Relaxed structures: BaZrO3

In BaZrO3, one Zr atom in 7 was replaced by Ni, Sb or Hf. All runs used one cell of 35 atoms, in which the atoms and the lattice relaxed.

Ni substituting for Zr in BaZrO3 (Pm-3m), 1 in 7, relaxed in PBE (Quantum ESPRESSO):
{"group": "R-3", "cell": {"a": 15.65, "c": 7.252}, "sites": [["Ba", "3a", 0, 0, 0], ["Ba", "18f", 0.0462, 0.2322, 0.6636], ["Ni", "3b", 0, 0, 0.5], ["O", "9e", 0, 0.5, 0], ["O", "18f", 0.0224, 0.1132, 0.3427], ["O", "18f", 0.0233, 0.6175, 0.3276], ["O", "18f", 0.0712, 0.8587, 0.0005], ["Zr", "18f", 0.0465, 0.2363, 0.1695]]}

Sb substituting for Zr in BaZrO3 (Pm-3m), 1 in 7, spin-polarized, relaxed in PBE (Quantum ESPRESSO):
{"group": "R-3", "cell": {"a": 15.869, "c": 7.346}, "sites": [["Ba", "3a", 0, 0, 0], ["Ba", "18f", 0.0475, 0.2377, 0.6662], ["O", "9e", 0, 0.5, 0], ["O", "18f", 0.0234, 0.6195, 0.3339], ["O", "18f", 0.0237, 0.121, 0.33], ["O", "18f", 0.072, 0.8568, 0.9995], ["Sb", "3b", 0, 0, 0.5], ["Zr", "18f", 0.0482, 0.2393, 0.1644]]}

Hf substituting for Zr in BaZrO3 (Pm-3m), 1 in 7, relaxed in PBE (Quantum ESPRESSO):
{"group": "R-3", "cell": {"a": 15.819, "c": 7.323}, "sites": [["Ba", "3a", 0, 0, 0], ["Ba", "18f", 0.0476, 0.2382, 0.6668], ["Hf", "3b", 0, 0, 0.5], ["O", "9e", 0, 0.5, 0], ["O", "18f", 0.0237, 0.1186, 0.3341], ["O", "18f", 0.0238, 0.6189, 0.333], ["O", "18f", 0.0714, 0.8572, 0], ["Zr", "18f", 0.0475, 0.2378, 0.1673]]}
